Computed properties of MgP2TiSe6 (C2)

The starting structure is that of MnPS3 (C2/m), with Mn replaced by equal parts of Mg and Ti and S replaced by Se in one ordered arrangement.

We optimised the atoms and lattice with plane-wave PBE+D3(BJ), keeping the symmetry. We then ran r2SCAN+D3(BJ) and the hybrid HSE06+D3(BJ)-ATM on the result.

Computing times, on virtual CPUs of a shared Intel Xeon (Granite Rapids) server
Method | k-points | One run
PBE+D3(BJ) | 6×6×5 | 2.4 min on 6 CPUs
r2SCAN+D3(BJ) | 6×6×5 | 4.3 min on 4 CPUs
HSE06+D3(BJ)-ATM | 4×4×3 | 8.2 min on 6 CPUs
One run is the wall time to compute the 10-atom cell from scratch, at fixed geometry with those k-points, plus any analysis of its bands, orbitals and charges, which differs between methods.

A machine-learned potential finds that this structure, once disturbed, distorts and gains at least 12 meV per atom. The density of states is a broadened average over interpolated bands, and can be 20% or more from the value at the Fermi level itself. The formation energy's elemental references include orthorhombic P. Bulk MgP2TiSe6 was computed with parallel spins. At its relaxed geometry under PBE+D3(BJ), the lower of two antiparallel starts ends about 60 meV per magnetic atom lower, so the moment, gap and stability given are not the ground state's.

The crystal is monoclinic, C2 (No. 5), with a = 6.315 Å, b = 10.957 Å, c = 6.828 Å, β = 107.5°. Its sites are Mg 2a (0, 0.3330, 0); P 4c (0.056, 0.0000, 0.171); Ti 2a (0, 0.6674, 0); Se 4c (0.250, 0.3248, 0.744), 4c (0.237, 0.5042, 0.255), 4c (0.263, 0.1708, 0.255).

Property | Method and value
Formation energy (eV/atom) | PBE+D3(BJ) gives −0.540
Spin moment per atom (μB) | PBE+D3(BJ) gives 0.11, r2SCAN+D3(BJ) gives 0.19, HSE06+D3(BJ)-ATM gives 0.20
Volume per atom (Å³) | PBE+D3(BJ) gives 22.52
Density of states at E_F (states/eV per atom) | PBE+D3(BJ) gives 0.57, r2SCAN+D3(BJ) gives 0.26

It has no band gap in PBE+D3(BJ), and the states at the Fermi level are mainly Ti d.